Relaxed structures: VMo2Si3C6

Superlattices of VMo2Si3C6 and VW2Si3C6 were built with (0001) interfaces. Each has n planes of Mo and then n of W, and n was varied. Indices refer to the conventional cell of the ordered crystal (P3m1). Each stands free: its atoms and lattice relaxed, so the two kinds of layer share one in-plane lattice. The two pure crystals are given unstrained, in the same structure.

VMoWSi3C6 (P3m1), 1 + 1 superlattice, relaxed in PBEsol (Quantum ESPRESSO):
{"group": "P3m1", "cell": {"a": 3.087, "c": 16.327}, "sites": [["C", "1a", 0, 0, 0.3818], ["C", "1a", 0, 0, 0.8895], ["C", "1b", "1/3", "2/3", 0.0431], ["C", "1b", "1/3", "2/3", 0.7014], ["C", "1c", "2/3", "1/3", 0.1972], ["C", "1c", "2/3", "1/3", 0.5474], ["Mo", "1c", "2/3", "1/3", 0.3251], ["Si", "1a", 0, 0, 0.0065], ["Si", "1b", "1/3", "2/3", 0.1613], ["Si", "1c", "2/3", "1/3", 0.6648], ["V", "1a", 0, 0, 0.4981], ["W", "1b", "1/3", "2/3", 0.83]]}

VMoWSi3C6 (P3m1), 2 + 2 superlattice, relaxed in r2SCAN (VASP):
{"group": "P3m1", "cell": {"a": 3.104, "c": 32.702}, "sites": [["C", "1a", 0, 0, 0.1908], ["C", "1a", 0, 0, 0.4444], ["C", "1a", 0, 0, 0.6914], ["C", "1a", 0, 0, 0.9446], ["C", "1b", "1/3", "2/3", 0.021], ["C", "1b", "1/3", "2/3", 0.3504], ["C", "1b", "1/3", "2/3", 0.521], ["C", "1b", "1/3", "2/3", 0.8511], ["C", "1c", "2/3", "1/3", 0.0977], ["C", "1c", "2/3", "1/3", 0.2738], ["C", "1c", "2/3", "1/3", 0.5979], ["C", "1c", "2/3", "1/3", 0.7747], ["Mo", "1b", "1/3", "2/3", 0.916], ["Mo", "1c", "2/3", "1/3", 0.1625], ["Si", "1a", 0, 0, 0.0029], ["Si", "1a", 0, 0, 0.5029], ["Si", "1b", "1/3", "2/3", 0.0802], ["Si", "1b", "1/3", "2/3", 0.5801], ["Si", "1c", "2/3", "1/3", 0.3324], ["Si", "1c", "2/3", "1/3", 0.8334], ["V", "1a", 0, 0, 0.2492], ["V", "1a", 0, 0, 0.7499], ["W", "1b", "1/3", "2/3", 0.4152], ["W", "1c", "2/3", "1/3", 0.6626]]}

VMoWSi3C6 (P3m1), 2 + 2 superlattice, relaxed in PBEsol (Quantum ESPRESSO):
{"group": "P3m1", "cell": {"a": 3.087, "c": 32.652}, "sites": [["C", "1a", 0, 0, 0.1906], ["C", "1a", 0, 0, 0.4445], ["C", "1a", 0, 0, 0.6915], ["C", "1a", 0, 0, 0.9446], ["C", "1b", "1/3", "2/3", 0.0213], ["C", "1b", "1/3", "2/3", 0.3504], ["C", "1b", "1/3", "2/3", 0.5213], ["C", "1b", "1/3", "2/3", 0.8515], ["C", "1c", "2/3", "1/3", 0.0983], ["C", "1c", "2/3", "1/3", 0.2734], ["C", "1c", "2/3", "1/3", 0.5985], ["C", "1c", "2/3", "1/3", 0.7746], ["Mo", "1b", "1/3", "2/3", 0.9156], ["Mo", "1c", "2/3", "1/3", 0.1623], ["Si", "1a", 0, 0, 0.0029], ["Si", "1a", 0, 0, 0.5029], ["Si", "1b", "1/3", "2/3", 0.0804], ["Si", "1b", "1/3", "2/3", 0.5803], ["Si", "1c", "2/3", "1/3", 0.3321], ["Si", "1c", "2/3", "1/3", 0.8333], ["V", "1a", 0, 0, 0.2487], ["V", "1a", 0, 0, 0.7498], ["W", "1b", "1/3", "2/3", 0.4147], ["W", "1c", "2/3", "1/3", 0.6626]]}

VW2Si3C6 (P3m1), relaxed in PBEsol (Quantum ESPRESSO):
{"group": "P3m1", "cell": {"a": 3.087, "c": 16.363}, "sites": [["C", "1a", 0, 0, 0.3824], ["C", "1a", 0, 0, 0.8893], ["C", "1b", "1/3", "2/3", 0.0427], ["C", "1b", "1/3", "2/3", 0.7017], ["C", "1c", "2/3", "1/3", 0.1968], ["C", "1c", "2/3", "1/3", 0.5481], ["Si", "1a", 0, 0, 0.0061], ["Si", "1b", "1/3", "2/3", 0.1603], ["Si", "1c", "2/3", "1/3", 0.6653], ["V", "1a", 0, 0, 0.4988], ["W", "1b", "1/3", "2/3", 0.8301], ["W", "1c", "2/3", "1/3", 0.3246]]}
